Relaxed structures: NaBH4

In NaBH4, every B atom was replaced by Al or Ga. Each began in the structure of NaBH4, and the atoms and the lattice relaxed within its symmetry.

NaBH4 (P42/nmc), relaxed in PBEsol (GPAW) (doubtful):
{"group": "P4_2/nmc", "origin": 2, "cell": {"a": 4.226, "c": 5.758}, "sites": [["B", "2a", 0.25, 0.75, 0.25], ["H", "8g", 0.0117, 0.75, 0.3722], ["Na", "2b", 0.25, 0.75, 0.75]]}
